Relaxed structures: SrPdP

One point defect at a time was put into SrPdP: Sr vacancy; Pd interstitial; H interstitial. The perfect cell has 24 atoms. Its lattice was held, and the atoms relaxed.

A neutral Sr vacancy in SrPdP (P-6m2), 24-atom cell, relaxed in r2SCAN:
{"group": "P-6m2", "cell": {"a": 8.269, "c": 8.936}, "sites": [["P", "2h", "1/3", "2/3", 0.2474], ["P", "6n", 0.3372, 0.1686, 0.2571], ["Pd", "2i", "2/3", "1/3", 0.2515], ["Pd", "6n", 0.163, 0.326, 0.2462], ["Sr", "1b", 0, 0, 0.5], ["Sr", "3j", 0.001, 0.5005, 0], ["Sr", "3k", 0.0072, 0.5036, 0.5]]}

A neutral Sr vacancy in SrPdP (P-6m2), 24-atom cell, relaxed in PBEsol:
{"group": "P-6m2", "cell": {"a": 8.193, "c": 8.851}, "sites": [["P", "2h", "1/3", "2/3", 0.2471], ["P", "6n", 0.3363, 0.1682, 0.2579], ["Pd", "2i", "2/3", "1/3", 0.2514], ["Pd", "6n", 0.1635, 0.327, 0.2463], ["Sr", "1b", 0, 0, 0.5], ["Sr", "3j", 0.0007, 0.5003, 0], ["Sr", "3k", 0.0071, 0.5036, 0.5]]}

A neutral Pd interstitial in SrPdP (P-6m2), 24-atom cell, relaxed in r2SCAN:
{"group": "Amm2", "cell": {"a": 8.936, "b": 8.269, "c": 14.322}, "sites": [["P", "4c", 0.2527, 0, 0.6664], ["P", "4c", 0.2633, 0, 0.1675], ["P", "8f", 0.2527, 0.2484, 0.418], ["Pd", "2a", 0, 0, 0.1675], ["Pd", "4c", 0.248, 0, 0.3331], ["Pd", "4c", 0.2627, 0, 0.8342], ["Pd", "8f", 0.248, 0.2484, 0.0847], ["Sr", "2a", 0, 0, 0.5008], ["Sr", "2a", 0, 0, 0.9784], ["Sr", "2b", 0.5, 0, 0.0012], ["Sr", "2b", 0.5, 0, 0.5008], ["Sr", "4d", 0, 0.2163, 0.7621], ["Sr", "4e", 0.5, 0.2494, 0.2506]]}

A neutral Pd interstitial in SrPdP (P-6m2), 24-atom cell, relaxed in PBEsol:
{"group": "Amm2", "cell": {"a": 8.851, "b": 8.193, "c": 14.19}, "sites": [["P", "4c", 0.2534, 0, 0.3337], ["P", "4c", 0.2645, 0, 0.8325], ["P", "8f", 0.2534, 0.2482, 0.5819], ["Pd", "2a", 0, 0, 0.8324], ["Pd", "4c", 0.2462, 0, 0.667], ["Pd", "4c", 0.2639, 0, 0.1658], ["Pd", "8f", 0.2463, 0.2483, 0.9153], ["Sr", "2a", 0, 0, 0.0223], ["Sr", "2a", 0, 0, 0.4992], ["Sr", "2b", 0.5, 0, 0.4992], ["Sr", "2b", 0.5, 0, 0.9985], ["Sr", "4d", 0, 0.2151, 0.2376], ["Sr", "4e", 0.5, 0.2489, 0.7495]]}

A neutral H interstitial in SrPdP (P-6m2), 24-atom cell, relaxed in r2SCAN:
{"group": "P3m1", "cell": {"a": 8.269, "c": 8.936}, "sites": [["H", "1a", 0, 0, 0.9262], ["P", "1a", 0, 0, 0.2554], ["P", "1a", 0, 0, 0.762], ["P", "3d", 0.5002, 0.0003, 0.2518], ["P", "3d", 0.5011, 0.0022, 0.7517], ["Pd", "1b", "1/3", "2/3", 0.2531], ["Pd", "1b", "1/3", "2/3", 0.7508], ["Pd", "3d", 0.3321, 0.1661, 0.2519], ["Pd", "3d", 0.3328, 0.1664, 0.7485], ["Sr", "1c", "2/3", "1/3", 0.0013], ["Sr", "1c", "2/3", "1/3", 0.499], ["Sr", "3d", 0.1691, 0.3383, 0.5023], ["Sr", "3d", 0.1707, 0.3414, 0.0036]]}

A neutral H interstitial in SrPdP (P-6m2), 24-atom cell, relaxed in PBEsol:
{"group": "P3m1", "cell": {"a": 8.193, "c": 8.851}, "sites": [["H", "1a", 0, 0, 0.9333], ["P", "1a", 0, 0, 0.2517], ["P", "1a", 0, 0, 0.7642], ["P", "3d", 0.5001, 0.0002, 0.2517], ["P", "3d", 0.501, 0.0021, 0.7513], ["Pd", "1b", "1/3", "2/3", 0.2535], ["Pd", "1b", "1/3", "2/3", 0.7495], ["Pd", "3d", 0.3324, 0.1662, 0.2515], ["Pd", "3d", 0.3328, 0.1664, 0.7487], ["Sr", "1c", "2/3", "1/3", 0.0012], ["Sr", "1c", "2/3", "1/3", 0.4989], ["Sr", "3d", 0.1687, 0.3374, 0.5021], ["Sr", "3d", 0.1708, 0.3416, 0.0029]]}
